Crystal record: ZnSnSeTe (P-6m2)

ZnSnSeTe was modelled from CdSnSeTe (P-6m2; itself made from GaSe by substitution) by replacing Cd by Zn.

Method
The geometry is from r2SCAN+D3(BJ) (VASP, 450 eV cutoff) under symmetry constraints. Single-point runs followed with the hybrid HSE06 (VASP). Values from rev-vdW-DF2 (Quantum ESPRESSO) follow a separate relaxation.

Computing times, on virtual CPUs of a shared Intel Xeon server
Method | k-points | One run
r2SCAN+D3(BJ) (VASP) | 9×9×2 | not given
r2SCAN+D3(BJ) (GPAW) | 9×9×2 | 6.9 min on 8 CPUs
rev-vdW-DF2 (Quantum ESPRESSO) | 9×9×2 | not given
r2SCAN+rVV10 (VASP) | 9×9×2 | not given
HSE06 (VASP) | 5×5×1 | not given
One run is the wall time to compute the 8-atom cell from scratch, at fixed geometry with those k-points, plus any analysis of its bands, orbitals and charges, which differs between methods.

A machine-learned potential finds that this structure, once disturbed, distorts and gains at least 118 meV per atom. Spin-orbit coupling is left out of the properties listed below, though the crystal holds Te. A review of the runs doubts the band gap and volume per atom from LDA (SIESTA), as this method may have relaxed the cell to another structure than the given one.

Properties
Property | r2SCAN+D3(BJ) | HSE06 | rev-vdW-DF2
Band gap (eV) | 0.52 | 0.76 | 0.17
Formation energy (eV/atom) | −0.230 | n/a | −0.204
Volume per atom (Å³) | 34.33 | n/a | 34.90
Harmonic-mean electron mass (m_e) | 0.208 | n/a | n/a
Harmonic-mean hole mass (m_e) | 0.70 | n/a | n/a

In r2SCAN+D3(BJ) the gap is indirect; the conduction edge is mainly Sn p and Sn s. Local-orbital LDA in the program SIESTA disagrees on the volume per atom, giving 30.31 Å³.

Structure
data_ZnSnSeTe
_symmetry_space_group_name_H-M 'P-6m2'
_symmetry_Int_Tables_number 187
_cell_length_a 4.195
_cell_length_b 4.195
_cell_length_c 18.018
_cell_angle_alpha 90
_cell_angle_beta 90
_cell_angle_gamma 120
loop_
_atom_site_label
_atom_site_fract_x
_atom_site_fract_y
_atom_site_fract_z
Se1 0.6667 0.3333 0.1886
Zn1 0.6667 0.3333 0.4041
Sn1 0 0 0.1112
Te1 0.3333 0.6667 0.3705

Zn has 3 Te at 2.50 Å; Sn has 3 Se at 2.79 Å.